Relaxed structures: Ru3PtPdNi

Biaxial strain was applied to Ru3PtPdNi in the (001) plane. Positive strain is tensile. Indices refer to the conventional cell of the ordered crystal (Pmm2). The atoms and the rest of the lattice relaxed, so that the only stress is the imposed one.

Ru3PtPdNi (Pmm2), -1% biaxial strain in the (001) plane, relaxed in PBE (VASP):
{"group": "Pmm2", "cell": {"a": 2.665, "b": 3.819, "c": 8.108}, "sites": [["Ni", "1d", 0.5, 0.5, 0.8328], ["Pd", "1d", 0.5, 0.5, 0.5082], ["Pt", "1d", 0.5, 0.5, 0.1598], ["Ru", "1a", 0, 0, 0.3333], ["Ru", "1a", 0, 0, 0.6816], ["Ru", "1a", 0, 0, 0.9843]]}

Ru3PtPdNi (Pmm2), +1% biaxial strain in the (001) plane, relaxed in PBE (VASP):
{"group": "Pmm2", "cell": {"a": 2.719, "b": 3.897, "c": 7.954}, "sites": [["Ni", "1d", 0.5, 0.5, 0.8328], ["Pd", "1d", 0.5, 0.5, 0.5077], ["Pt", "1d", 0.5, 0.5, 0.1606], ["Ru", "1a", 0, 0, 0.3335], ["Ru", "1a", 0, 0, 0.6806], ["Ru", "1a", 0, 0, 0.9848]]}

Ru3PtPdNi (Pmm2), +2% biaxial strain in the (001) plane, relaxed in PBE (VASP):
{"group": "Pmm2", "cell": {"a": 2.746, "b": 3.935, "c": 7.89}, "sites": [["Ni", "1d", 0.5, 0.5, 0.8329], ["Pd", "1d", 0.5, 0.5, 0.5076], ["Pt", "1d", 0.5, 0.5, 0.1608], ["Ru", "1a", 0, 0, 0.3337], ["Ru", "1a", 0, 0, 0.6801], ["Ru", "1a", 0, 0, 0.9849]]}

Ru3PtPdNi (Pmm2), +2% biaxial strain in the (001) plane, other dimensions held, relaxed in PBE (VASP):
{"group": "Pmm2", "cell": {"a": 2.746, "b": 3.935, "c": 8.026}, "sites": [["Ni", "1d", 0.5, 0.5, 0.8329], ["Pd", "1d", 0.5, 0.5, 0.5076], ["Pt", "1d", 0.5, 0.5, 0.1608], ["Ru", "1a", 0, 0, 0.3324], ["Ru", "1a", 0, 0, 0.682], ["Ru", "1a", 0, 0, 0.9843]]}
